Relaxed structures: HfTiSiGeTe8

In a sheet of HfTiSiGeTe8, every Ti atom was replaced by V, Zr or Sn. Each began in the structure of HfTiSiGeTe8, and the atoms and the in-plane lattice relaxed within its symmetry.

A sheet of HfVSiGeTe8, spin-polarized, relaxed in PBE:
12
Lattice="3.9614 0 0 0 10.8375 0 0 0 20.2473" pbc="T T F"
Te 0 7.903 6.499
Te 0 10.381 7.736
Te 1.981 5.285 8.207
Hf 1.981 8.324 8.638
Te 1.981 2.186 9.868
Si 0 4.92 9.95
Ge 1.981 10.408 10.534
Te 0 7.483 10.662
V 0 3.001 11.683
Te 0 0.072 12.299
Te 1.981 4.979 12.463
Te 1.981 2.598 13.707

A sheet of HfZrSiGeTe8, relaxed in PBE:
12
Lattice="4.0069 0 0 0 11.0305 0 0 0 20.3587" pbc="T T F"
Te 0 8.083 6.534
Te 0 10.54 7.799
Te 2.003 5.447 8.205
Hf 2.003 8.488 8.673
Te 2.003 2.145 9.761
Si 0 5.098 9.918
Ge 2.003 10.59 10.602
Te 0 7.629 10.677
Zr 0 3.018 11.788
Te 0 10.99 12.384
Te 2.003 5.086 12.636
Te 2.003 2.66 13.95

A sheet of HfSnSiGeTe8, relaxed in PBE:
12
Lattice="4.0689 0 0 0 11.6492 0 0 0 20.3348" pbc="T T F"
Te 0 7.954 6.874
Te 0 10.656 7.592
Hf 2.034 8.801 8.83
Te 2.034 5.741 8.955
Te 2.034 2.002 9.075
Ge 2.034 11.241 10.291
Si 0 5.735 10.808
Te 0 8.372 10.937
Sn 0 2.892 11.143
Te 0 0.09 12.092
Te 2.034 5.891 12.807
Te 2.034 3.226 13.376

A sheet of HfZrSiGeTe8, held on the lattice of HfTiSiGeTe8, relaxed in PBE:
12
Lattice="3.9572 0 0 0 10.9178 0 0 0 20.3145" pbc="T T F"
Te 0 8.014 6.463
Te 0 10.464 7.746
Te 1.979 5.366 8.146
Hf 1.979 8.404 8.616
Te 1.979 2.122 9.737
Si 0 5.029 9.875
Te 0 7.55 10.633
Ge 1.979 10.466 10.578
Zr 0 2.987 11.779
Te 0 10.851 12.378
Te 1.979 5.062 12.622
Te 1.979 2.644 13.955
